Relaxed structures: TiSn4S10

One point defect at a time was put into TiSn4S10: Sn vacancy (site 1 of 2); Ti interstitial. The perfect cell has 45 atoms. Its lattice was held, and the atoms relaxed.

TiSn4S10 (P-3m1), relaxed in rVV10:
{"group": "P-3m1", "cell": {"a": 3.687, "c": 29.124}, "sites": [["S", "2d", "1/3", "2/3", 0.0453], ["S", "2d", "1/3", "2/3", 0.2471], ["S", "2d", "1/3", "2/3", 0.4501], ["S", "2d", "1/3", "2/3", 0.6534], ["S", "2d", "1/3", "2/3", 0.8564], ["Sn", "2c", 0, 0, 0.1953], ["Sn", "2c", 0, 0, 0.3984], ["Ti", "1a", 0, 0, 0]]}

A neutral Ti interstitial in TiSn4S10 (P-3m1), 45-atom cell, relaxed in rVV10:
46
Lattice="0 6.3869 0 -5.5312 -3.1934 0 0 0 29.1243" pbc="T T T"
Ti -3.687 -0.077 0.183
S -5.529 -1.042 1.378
S -1.846 -1.042 1.378
S -3.687 2.127 1.374
S -1.774 1.112 4.212
S -3.687 4.185 4.212
S -0.069 4.306 4.212
Sn -3.687 0.007 5.516
Sn 0 0.007 5.792
Sn -1.844 3.201 5.792
S -5.397 -0.98 7.284
S -1.978 -0.98 7.284
S -3.687 1.98 7.284
Ti -3.687 0.007 9.192
S -1.719 1.144 9.906
S -3.687 4.122 9.906
S -0.125 4.337 9.906
Sn 0 0.008 11.63
Sn -1.844 3.201 11.63
Sn -3.687 0.008 12.02
S -0.063 2.1 13.234
S -3.687 2.209 13.234
S -1.781 5.294 13.234
S -3.687 -2.12 16.089
S -5.527 1.065 16.089
S -1.848 1.065 16.089
Sn -3.687 0.003 17.607
Sn 0 0.003 17.6
Sn -1.844 3.197 17.6
S -1.842 -1.062 19.108
S -3.687 2.134 19.108
S -0.001 2.131 19.108
S -3.687 -2.126 21.991
S -1.843 1.067 21.991
S 0 4.261 21.991
Sn -3.687 0.003 23.5
Sn 0 0.003 23.499
Sn -1.844 3.196 23.499
S -5.53 -1.061 25.005
S -1.845 -1.061 25.005
S -3.687 2.132 25.005
S -1.831 1.07 27.851
S -3.687 4.257 27.861
S -0.013 4.264 27.851
Ti -5.51 3.106 29.107
Ti -1.865 3.106 29.107
